Crystal record: Fe4MnO8 (C2/m)

The starting structure is that of CaCo4O8 (R-3m), with Co replaced by Fe, and Ca replaced by Mn.

Method
VASP relaxed the atoms and the lattice in PBE+U, with PBE PAW potentials (O, Mn_pv, Fe_pv), a 520 eV cutoff, Gaussian smearing of 0.05 eV, U = 3.9 eV on Mn d, U = 5.3 eV on Fe d and 5×5×5 k-points along the computed cell's own vectors. r2SCAN was run once at that geometry, with no U, from the same starting spins. The spins are collinear and spin–orbit coupling is left out, so no moment has an orbital part. An atom's moment is the part within a sphere round it, so the atoms' moments needn't add up to the cell's. In a test, such moments on V to Ni lay typically 0.2 to 0.4 μB from measured ordered moments. In a test, a search of spin orders like the one below ended with antiparallel spins for three in four known antiferromagnets, and with parallel ones for seven in eight ferromagnets.

Computing times, on virtual CPUs of a shared Intel Xeon server
Method | k-points | Work | Runs | Total CPU time
PBE+U (VASP) | 5×5×5 | 1 cell of 13 atoms, relaxed | 14 | 5.1 h
r2SCAN (VASP) | 5×5×5 | 1 cell of 13 atoms, fixed geometry | 1 | 40 min
A total includes any relaxation, mostly from another method's geometry, and further runs for band edges, spin states, other properties or references, whose cells and meshes can differ.

A machine-learned potential finds that the relaxed structure, once disturbed, distorts and gains about 17 meV per atom or more. In a metal, r2SCAN tends to overstate moments. The PBE+U formation energy is against the pure elements, each relaxed by the same method but with no U on Mn or Fe. It includes the fitted corrections of Wang et al. (2021) that the Materials Project uses: −0.687 eV for each O, −1.668 eV for each Mn and −2.256 eV for each Fe. In a test on known compounds, such values lay typically 0.05 eV per atom from measured enthalpies, and over 0.18 in one case of ten. It doesn't show whether the crystal is stable against other compounds.

Structure
The crystal is monoclinic (C2/m). Its 13-atom cell in JSON:
{"lattice_angstrom": [[2.8617, 1.815, 5.0861], [-3.0882, 1.783, 5.2317], [-0.141, -3.3858, 5.0861]], "species": ["O", "O", "O", "O", "O", "O", "O", "O", "Mn", "Fe", "Fe", "Fe", "Fe"], "fractional": [[0.7214, 0.2444, 0.2375], [0.7568, 0.2708, 0.7568], [0.2786, 0.7556, 0.7625], [0.7625, 0.7556, 0.2786], [0.7414, 0.7052, 0.7414], [0.2586, 0.2948, 0.2586], [0.2375, 0.2444, 0.7214], [0.2432, 0.7292, 0.2432], [0.5, 0.5, 0.5], [0.0, 0.5, 0.5], [0.5, 0.5, 0.0], [0.5, 0.0, 0.5], [0.0, 0.0, 0.0]]}

Spin moments in μB, in the same order of atoms:
PBE+U: −0.18 0.08 −0.18 −0.18 −0.14 −0.14 −0.18 0.08 4.54 3.87 3.87 −4.23 −4.24
r2SCAN: −0.15 0.12 −0.15 −0.15 −0.05 −0.05 −0.15 0.12 4.42 3.46 3.46 −3.98 −4.04

Results
Net spin moment of the 13-atom cell: PBE+U gives 3.00 μB, r2SCAN gives 3.00 μB
Formation energy: PBE+U gives −1.511 eV/atom
Volume: PBE+U gives 12.17 Å³ per atom

In PBE+U the state given has antiparallel spins that don't cancel, and no gap or one of under 0.1 eV. Its spins started with sizes of 5 μB on Mn and 5 μB on Fe. The crystal was first relaxed from a start with parallel spins, and two other patterns of signs were then tried at that geometry. The lower lay 24 meV per atom of Fe or Mn below the first state, so it was relaxed in its turn and is the one given. The first had parallel spins, with a net moment of 23.00 μB for this cell. An order that wasn't tried may lie lower. The relaxation kept the symmetry of the atoms and their starting spins. Any distortions of under 0.02 Å were then averaged out. The crystal started in the space group R-3m and ended in C2/m. That change may belong to this one state at 0 K, and need not be seen in a sample.